Relaxed structures: InGaP2

One point defect at a time was put into InGaP2: Ga-on-P antisite (next to 1 Ga and 3 In); P vacancy (next to 3 Ga and 1 In); In vacancy. The perfect cell has 36 atoms. Its lattice was held, and the atoms relaxed.

A neutral Ga-on-P antisite (next to 1 Ga and 3 In) in InGaP2 (P3m1), 36-atom cell, relaxed in r2SCAN (VASP):
{"group": "R3m", "cell": {"a": 12.001, "c": 19.863}, "sites": [["Ga", "3a", 0, 0, 0.062], ["Ga", "3a", 0, 0, 0.3889], ["Ga", "3a", 0, 0, 0.7193], ["Ga", "3a", 0, 0, 0.9441], ["Ga", "18c", 0.0028, 0.3354, 0.722], ["In", "9b", 0.2193, 0.1096, 0.882], ["In", "9b", 0.221, 0.4421, 0.8909], ["In", "9b", 0.2215, 0.4429, 0.221], ["P", "3a", 0, 0, 0.2704], ["P", "3a", 0, 0, 0.6008], ["P", "9b", 0.2213, 0.4425, 0.7633], ["P", "9b", 0.2215, 0.443, 0.4218], ["P", "9b", 0.2218, 0.4435, 0.0923], ["P", "18c", 0.0045, 0.3352, 0.6032]]}

A neutral Ga-on-P antisite (next to 1 Ga and 3 In) in InGaP2 (P3m1), 36-atom cell, relaxed in PBEsol (Quantum ESPRESSO):
{"group": "R3m", "cell": {"a": 11.953, "c": 19.771}, "sites": [["Ga", "3a", 0, 0, 0.0634], ["Ga", "3a", 0, 0, 0.3893], ["Ga", "3a", 0, 0, 0.719], ["Ga", "3a", 0, 0, 0.945], ["Ga", "18c", 0.0032, 0.3358, 0.7221], ["In", "9b", 0.2178, 0.1089, 0.8812], ["In", "9b", 0.2209, 0.4417, 0.8914], ["In", "9b", 0.2212, 0.4424, 0.2209], ["P", "3a", 0, 0, 0.2704], ["P", "3a", 0, 0, 0.6003], ["P", "9b", 0.2213, 0.4426, 0.7637], ["P", "9b", 0.2215, 0.443, 0.4211], ["P", "9b", 0.2217, 0.4434, 0.0923], ["P", "18c", 0.0057, 0.3356, 0.603]]}

A neutral P vacancy (next to 3 Ga and 1 In) in InGaP2 (P3m1), 36-atom cell, spin-polarized, relaxed in r2SCAN (VASP):
{"group": "R3m", "cell": {"a": 12.001, "c": 19.863}, "sites": [["Ga", "9b", 0.0988, 0.5494, 0.9494], ["Ga", "9b", 0.1089, 0.2178, 0.6056], ["Ga", "9b", 0.1105, 0.2211, 0.9455], ["In", "3a", 0, 0, 0.1142], ["In", "3a", 0, 0, 0.4042], ["In", "3a", 0, 0, 0.7765], ["In", "18c", 0.0003, 0.3349, 0.1132], ["P", "3a", 0, 0, 0.6477], ["P", "3a", 0, 0, 0.985], ["P", "9b", 0.1029, 0.2059, 0.4852], ["P", "9b", 0.1104, 0.2208, 0.8269], ["P", "9b", 0.111, 0.2219, 0.1638], ["P", "18c", 0.0047, 0.3341, 0.6499]]}
